Relaxed structures: MgCdSSe

Films of MgCdSSe with (11-20) faces were cut to different thicknesses. Each has the bulk's composition, and bare surfaces. Indices refer to the conventional cell of the ordered crystal (P3m1). The in-plane lattice was held at the bulk's, and all atoms relaxed.

The (11-20) surface of MgCdSSe (P3m1), 6.2 Å film, relaxed in r2SCAN (VASP):
12
Lattice="6.8167 0 0 0 7.2276 0 0 0 17.1624" pbc="T T F"
Se 0.928 3.422 6.228
S 4.231 6.118 6.522
Cd 6.625 5.656 6.816
Mg 3.292 3.966 6.874
Mg 3.634 0.065 8.581
Cd 0.099 2.494 8.581
S 4.269 2.505 8.581
Se 1.006 7.206 8.581
Mg 3.292 3.966 10.288
Cd 6.625 5.656 10.347
S 4.231 6.118 10.64
Se 0.928 3.422 10.934

The (11-20) surface of MgCdSSe (P3m1), 6.2 Å film, relaxed in PBEsol (VASP):
12
Lattice="6.7575 0 0 0 7.2092 0 0 0 17.1624" pbc="T T F"
Se 0.9 3.399 6.231
S 4.199 6.121 6.503
Cd 6.563 5.621 6.849
Mg 3.259 3.972 6.888
Mg 3.631 0.062 8.581
Cd 0.107 2.489 8.581
S 4.247 2.501 8.581
Se 0.995 7.188 8.581
Mg 3.259 3.972 10.274
Cd 6.563 5.621 10.313
S 4.199 6.121 10.66
Se 0.9 3.399 10.931

The (11-20) surface of MgCdSSe (P3m1), 8.3 Å film, relaxed in r2SCAN (VASP):
16
Lattice="6.8167 0 0 0 7.2276 0 0 0 19.2435" pbc="T T F"
Se 0.927 3.47 6.112
S 4.228 6.073 6.57
Cd 6.613 5.621 6.946
Mg 3.215 3.974 7.009
Cd 0.018 2.436 8.344
Mg 3.597 0.065 8.54
S 4.254 2.468 8.611
Se 0.983 7.212 8.66
Se 0.983 3.598 10.583
S 4.254 6.081 10.633
Mg 3.597 3.679 10.703
Cd 0.018 6.05 10.9
Mg 3.215 0.361 12.234
Cd 6.613 2.007 12.297
S 4.228 2.46 12.674
Se 0.927 7.084 13.132

The (11-20) surface of MgCdSSe (P3m1), 8.3 Å film, relaxed in PBEsol (VASP):
16
Lattice="6.7575 0 0 0 7.2092 0 0 0 19.2435" pbc="T T F"
Se 0.899 3.45 6.125
S 4.193 6.071 6.541
Cd 6.546 5.587 6.978
Mg 3.172 3.987 7.052
Cd 0.027 2.43 8.358
Mg 3.589 0.064 8.528
S 4.231 2.462 8.627
Se 0.971 7.19 8.663
Se 0.971 3.585 10.581
S 4.231 6.067 10.616
Mg 3.589 3.669 10.715
Cd 0.027 6.034 10.886
Mg 3.172 0.382 12.191
Cd 6.546 1.982 12.266
S 4.193 2.466 12.703
Se 0.899 7.055 13.119

The (11-20) surface of MgCdSSe (P3m1), 10.4 Å film, relaxed in r2SCAN (VASP):
20
Lattice="6.8167 0 0 0 7.2276 0 0 0 21.3247" pbc="T T F"
Se 0.909 3.427 6.138
S 4.189 6.072 6.588
Cd 6.579 5.604 6.843
Mg 3.194 3.965 7.015
Cd 0.014 2.458 8.419
Se 0.981 7.222 8.503
Mg 3.585 0.052 8.59
S 4.245 2.457 8.619
Se 0.965 3.593 10.662
Mg 3.578 3.665 10.662
Cd 0 6.07 10.662
S 4.245 6.067 10.662
Mg 3.585 0.052 12.735
S 4.245 2.457 12.705
Se 0.981 7.222 12.822
Cd 0.014 2.458 12.906
Mg 3.194 3.965 14.31
Cd 6.579 5.604 14.482
S 4.189 6.072 14.737
Se 0.909 3.427 15.187

The (11-20) surface of MgCdSSe (P3m1), 10.4 Å film, relaxed in PBEsol (VASP):
20
Lattice="6.7575 0 0 0 7.2092 0 0 0 21.3247" pbc="T T F"
Se 0.876 3.408 6.152
S 4.146 6.077 6.572
Cd 6.503 5.567 6.887
Mg 3.148 3.979 7.051
Cd 0.023 2.45 8.434
Se 0.966 7.201 8.51
Mg 3.574 0.052 8.595
S 4.222 2.452 8.622
Se 0.957 3.581 10.662
Mg 3.573 3.653 10.662
S 4.225 6.049 10.662
Cd 0.018 6.05 10.662
Mg 3.574 0.052 12.729
S 4.222 2.452 12.703
Se 0.966 7.201 12.815
Cd 0.023 2.45 12.891
Mg 3.148 3.979 14.274
Cd 6.503 5.567 14.438
S 4.146 6.077 14.753
Se 0.876 3.408 15.172

The (11-20) surface of MgCdSSe (P3m1), 12.5 Å film, relaxed in r2SCAN (VASP):
24
Lattice="6.8167 0 0 0 7.2276 0 0 0 23.4059" pbc="T T F"
Se 0.906 3.441 6.084
S 4.184 6.054 6.624
Cd 6.579 5.593 6.875
Mg 3.168 3.953 7.04
Cd 6.793 2.431 8.324
Se 0.964 7.218 8.543
Mg 3.568 0.047 8.61
S 4.228 2.448 8.643
Se 0.969 3.62 10.525
Mg 3.563 3.659 10.706
S 4.244 6.054 10.683
Cd 6.812 6.074 10.729
Mg 3.563 0.045 12.7
S 4.244 2.44 12.723
Cd 6.812 2.461 12.677
Se 0.969 0.006 12.881
Mg 3.568 3.66 14.796
S 4.228 6.062 14.763
Se 0.964 3.605 14.863
Cd 6.793 6.045 15.082
Mg 3.168 0.34 16.366
Cd 6.579 1.979 16.531
S 4.184 2.441 16.782
Se 0.906 7.055 17.322

The (11-20) surface of MgCdSSe (P3m1), 12.5 Å film, relaxed in PBEsol (VASP):
24
Lattice="6.7575 0 0 0 7.2092 0 0 0 23.4059" pbc="T T F"
Se 0.869 3.425 6.102
S 4.136 6.058 6.605
Cd 6.498 5.557 6.921
Mg 3.115 3.969 7.088
Cd 6.739 2.422 8.342
Mg 3.556 0.049 8.612
Se 0.948 7.196 8.553
S 4.201 2.445 8.656
Se 0.961 3.607 10.527
Mg 3.557 3.647 10.719
S 4.227 6.035 10.674
Cd 0.014 6.055 10.734
Mg 3.557 0.042 12.687
S 4.227 2.43 12.732
Cd 0.014 2.45 12.672
Se 0.961 0.003 12.879
S 4.201 6.05 14.749
Mg 3.556 3.654 14.794
Se 0.948 3.591 14.853
Cd 6.739 6.026 15.064
Mg 3.115 0.364 16.318
Cd 6.498 1.953 16.485
S 4.136 2.453 16.8
Se 0.869 7.029 17.304
